C7H3F2Sb (P21/m)

C7H3F2Sb was modelled from C7H3F2N (P21/m) by replacing N by Sb.

Method
Structure relaxed by r2SCAN+D3(BJ) in a DFT program. Relaxed separately: rVV10, the machine-learned potential SevenNet-l3i5+D3(BJ) and the hybrid HSE06+D3(BJ).

Computing times, on virtual CPUs of a shared AMD EPYC server
Method | k-points | One run
r2SCAN+D3(BJ) | 5×3×2 | 55 s on 1 CPU
rVV10 | 5×3×2 | 30 s on 1 CPU
HSE06+D3(BJ) | 5×3×2 | 96 s on 2 CPUs
SevenNet-l3i5+D3(BJ) | n/a | 1.6 s on 1 CPU
One run is the wall time to compute the 26-atom cell from scratch, at fixed geometry with those k-points, plus any analysis of its bands, orbitals and charges, which differs between methods. Semilocal runs correct the energies, forces and stresses of HSE06+D3(BJ) for a coarse k-mesh, and a single run's time leaves them out.

An atom moved by 1.5 Å as the cell relaxed, so its bonds may not be those that it was built with. The cell's proportions changed by 38% as it relaxed. A machine-learned potential finds that this structure, once disturbed, distorts and gains at least 7 meV per atom. The formation energy's elemental references include diamond-cubic C. HSE06+D3(BJ): In tests on layered crystals, this functional made a layer's own lattice about 1% too small, and put the layers about 3% too close.

Properties
Property | r2SCAN+D3(BJ) | rVV10 | SevenNet-l3i5+D3(BJ) | HSE06+D3(BJ)
Formation energy (eV/atom) | −0.153 | −0.176 | −0.115 | −0.090
Volume per atom (Å³) | 13.05 | 13.06 | 12.32 | 12.69
Highest TO phonon at Γ (cm⁻¹) | n/a | 3169 | n/a | n/a

It has no band gap in r2SCAN+D3(BJ).

Stability
At 0 K, rVV10 finds it unstable, with imaginary vibration at the zone centre (down to 35i cm⁻¹).

Structure
Monoclinic, P21/m (No. 11), with a = 3.371 Å, b = 7.544 Å, c = 13.371 Å, β = 93.7°
H 4f (0.929, 0.036, 0.2835), 2e (0.721, 3/4, 0.0079)
C 2e (0.060, 1/4, 0.7022), 4f (0.096, 0.090, 0.7548), 4f (0.174, 0.095, 0.8575), 2e (0.216, 1/4, 0.9119), 2e (0.006, 1/4, 0.5927)
Sb 2e (0.485, 1/4, 0.5014)
F 4f (0.785, 0.060, 0.0933)